Computed properties of TaIr3Al2 (P63/mmc)

TaIr3Al2 was modelled from TiCu3Al2 (P63/mmc) by replacing Ti by Ta, then replacing Cu by Ir.

Our DFT code relaxed the cell in r2SCAN, with our DFT code's soft PAW datasets, plane waves to 500 eV, Gaussian smearing of 0.1 eV. A copy was also relaxed with the hybrid HSE06 (our DFT code), PBEsol (our DFT code) and the machine-learned potential PET-OMAD-S.

Computing times, on virtual CPUs of a shared AMD EPYC server
Method | k-points | One run
r2SCAN (our DFT code) | 9×9×3 | 55 s on 1 CPU
r2SCAN (VASP) | 9×9×3 | not given
PBEsol (our DFT code) | 9×9×3 | 28 s on 1 CPU
r2SCAN+rVV10+SOC (our DFT code) | 9×9×3 | 70 s on 2 CPUs
HSE06 (our DFT code) | 9×9×3 | 86 s on 8 CPUs
PET-OMAD-S | n/a | under 1 s on 1 CPU
One run is the wall time to compute the 12-atom cell from scratch, at fixed geometry with those k-points, plus any analysis of its bands, orbitals and charges, which differs between methods.

HSE06 tends to make a metal's bands too wide and its moments too large, so a GGA is often nearer to measurement. The density of states is a broadened average over interpolated bands, and can be 20% or more from the value at the Fermi level itself.

The crystal is hexagonal, P63/mmc (No. 194), with a = 4.166 Å, c = 11.928 Å. Its sites are Al 4f (2/3, 1/3, 0.0780); Ta 2b (0, 0, 1/4); Ir 2a (0, 0, 0), 4f (1/3, 2/3, 0.1406).

Property | r2SCAN | HSE06 | PBEsol | PET-OMAD-S
Formation energy (eV/atom) | −0.834 | −0.932 | −0.733 | −0.735
Volume per atom (Å³) | 14.94 | 14.80 | 14.79 | 14.73
Bulk modulus (GPa) | n/a | n/a | 248 | 240
Density of states within 0.4 eV of E_F (states/eV per atom) | 0.39 | 0.33 | 0.43 | n/a
Shear modulus (GPa) | n/a | n/a | 106 | 105
Debye temperature from elasticity (K) | n/a | n/a | 359 | 356
Highest phonon at Γ (cm⁻¹) | n/a | n/a | 372 | 380

It has no band gap in r2SCAN. It has none in HSE06 either.

At 0 K, PBEsol finds no imaginary vibration at the zone centre.